Relaxed structures: Sr2HfPtO6

In Sr2HfPtO6 at 10 GPa, every Pt atom was replaced by Ti, Rh or Sn. Each began in the structure of Sr2HfPtO6, and the atoms and the lattice relaxed at 10 GPa within its symmetry.

Sr2HfPtO6 (Fm-3m), at 10 GPa, relaxed in r2SCAN (VASP):
{"group": "Fm-3m", "cell": {"a": 7.924}, "sites": [["Hf", "4b", 0, 0, 0.5], ["O", "24e", 0, 0, 0.2476], ["Pt", "4a", 0, 0, 0], ["Sr", "8c", 0.25, 0.25, 0.25]]}

Sr2HfTiO6 (Fm-3m), at 10 GPa, relaxed in r2SCAN (VASP):
{"group": "Fm-3m", "cell": {"a": 7.886}, "sites": [["Hf", "4b", 0, 0, 0.5], ["O", "24e", 0, 0, 0.2439], ["Sr", "8c", 0.25, 0.25, 0.25], ["Ti", "4a", 0, 0, 0]]}

Sr2HfTiO6 (Fm-3m), at 10 GPa, relaxed in PBEsol (GPAW):
{"group": "Fm-3m", "cell": {"a": 7.877}, "sites": [["Hf", "4b", 0, 0, 0.5], ["O", "24e", 0, 0, 0.2431], ["Sr", "8c", 0.25, 0.25, 0.25], ["Ti", "4a", 0, 0, 0]]}

Sr2HfRhO6 (Fm-3m), at 10 GPa, relaxed in r2SCAN (VASP):
{"group": "Fm-3m", "cell": {"a": 7.882}, "sites": [["Hf", "4b", 0, 0, 0.5], ["O", "24e", 0, 0, 0.2459], ["Rh", "4a", 0, 0, 0], ["Sr", "8c", 0.25, 0.25, 0.25]]}

Sr2HfRhO6 (Fm-3m), at 10 GPa, relaxed in PBEsol (GPAW):
{"group": "Fm-3m", "cell": {"a": 7.872}, "sites": [["Hf", "4b", 0, 0, 0.5], ["O", "24e", 0, 0, 0.2449], ["Rh", "4a", 0, 0, 0], ["Sr", "8c", 0.25, 0.25, 0.25]]}

Sr2HfSnO6 (Fm-3m), at 10 GPa, relaxed in r2SCAN (VASP):
{"group": "Fm-3m", "cell": {"a": 8.031}, "sites": [["Hf", "4b", 0, 0, 0.5], ["O", "24e", 0, 0, 0.2494], ["Sn", "4a", 0, 0, 0], ["Sr", "8c", 0.25, 0.25, 0.25]]}

Sr2HfSnO6 (Fm-3m), at 10 GPa, relaxed in PBEsol (GPAW):
{"group": "Fm-3m", "cell": {"a": 8.023}, "sites": [["Hf", "4b", 0, 0, 0.5], ["O", "24e", 0, 0, 0.2486], ["Sn", "4a", 0, 0, 0], ["Sr", "8c", 0.25, 0.25, 0.25]]}
